Computed properties of PtAu2Cu4 (Cmmm)

The starting structure is a calculated one from the Alexandria database (agm005890040).

PBEsol: plane-wave DFT (VASP), gave the structure
MACE-MPA-0: machine-learned potential, relaxed for itself
r2SCAN: meta-GGA DFT (VASP), relaxed for itself

Computing times, on virtual CPUs of a shared Intel Xeon server
Method | k-points | One run
PBEsol (VASP) | 14×11×11 | 1.9 min on 6 CPUs
r2SCAN (VASP) | 14×11×11 | 3 min on 16 CPUs
MS1 (VASP) | 14×11×11 | 4.2 min on 16 CPUs
MACE-MPA-0 | n/a | under 1 s on 1 CPU
One run is the wall time to compute the 7-atom cell from scratch, at fixed geometry with those k-points, plus any analysis of its bands, orbitals and charges, which differs between methods.

A machine-learned potential finds that this structure, once disturbed, distorts and gains at least 25 meV per atom. Relaxed with PBEsol (GPAW) in place of PBEsol (VASP), this cell has proportions that differ by 2%, so its geometry is uncertain. The density of states is a broadened average over interpolated bands, and can be 20% or more from the value at the Fermi level itself.

The crystal is orthorhombic, Cmmm (No. 65), with a = 3.473 Å, b = 20.592 Å, c = 2.726 Å. Its sites are Cu 4i (0, 0.1273, 0), 4j (0, 0.4331, 1/2); Pt 2a (0, 0, 0); Au 4j (0, 0.3022, 1/2).

At 0 K, MACE-MPA-0 finds it unstable against strain.

Formation energy (eV/atom): PBEsol gives −0.033, MACE-MPA-0 gives −0.041, r2SCAN gives −0.061
Volume per atom (Å³): PBEsol gives 13.93, MACE-MPA-0 gives 14.77, r2SCAN gives 14.24
Density of states at E_F (states/eV per atom): PBEsol gives 0.33, r2SCAN gives 0.31

It has no band gap in PBEsol.